TiCrRu6 (P4/mmm)

This crystal was modelled from TiCrIr6 (P4/mmm) by replacing Ir by Ru.

How was it computed?
Structure relaxed by r2SCAN in our DFT code. Relaxed separately: the hybrid HSE06 (our DFT code), PBEsol (our DFT code) and the machine-learned potential PET-OMat-S.

Computing times, on virtual CPUs of a shared AMD EPYC server
Method | k-points | One run
r2SCAN (our DFT code) | 7×7×9 | 56 s on 1 CPU
PBEsol (our DFT code) | 7×7×9 | 32 s on 1 CPU
rMS-RPBEl (VASP) | 7×7×9 | not given
revTPSS (VASP) | 7×7×9 | not given
HSE06 (our DFT code) | 6×6×7 | 56 s on 4 CPUs
PET-OMat-S | n/a | under 1 s on 1 CPU
One run is the wall time to compute the 8-atom cell from scratch, at fixed geometry with those k-points, plus any analysis of its bands, orbitals and charges, which differs between methods.

The properties listed below are for a state with no moment on Cr. HSE06 tends to make a metal's bands too wide and its moments too large, so a GGA is often nearer to measurement. The density of states is a broadened average over interpolated bands, and can be 20% or more from the value at the Fermi level itself.

Where are the atoms?
The crystal is tetragonal (P4/mmm). Its primitive cell in fractional coordinates:
a, b, c = 5.37, 5.37, 3.769 Å; α, β, γ = 90°, 90°, 90°
Ti 0 0 0
Cr 0.5 0.5 0
Ru 0 0.5 0
Ru 0.5 0 0
Ru 0.2616 0.2616 0.5
Ru 0.7384 0.7384 0.5
Ru 0.7384 0.2616 0.5
Ru 0.2616 0.7384 0.5

What does the calculation predict?
Property | r2SCAN | HSE06 | PBEsol | PET-OMat-S
Formation energy (eV/atom) | −0.026 | 0.083 | −0.049 | −0.040
Volume per atom (Å³) | 13.59 | 13.34 | 13.39 | 13.85
Bulk modulus (GPa) | n/a | n/a | 290 | 239
Density of states within 0.4 eV of E_F (states/eV per atom) | 1.05 | 0.79 | 1.09 | n/a
Shear modulus (GPa) | n/a | n/a | 146 | 110
Debye temperature from elasticity (K) | n/a | n/a | 510 | 447

It has no band gap in r2SCAN, and the states at the Fermi level are mainly Ru d. It has none in HSE06 either.

What is known of its stability?
At 0 K, r2SCAN finds no imaginary vibration at the zone centre, though HSE06 finds it unstable, with imaginary vibration at the zone centre (down to 33i cm⁻¹).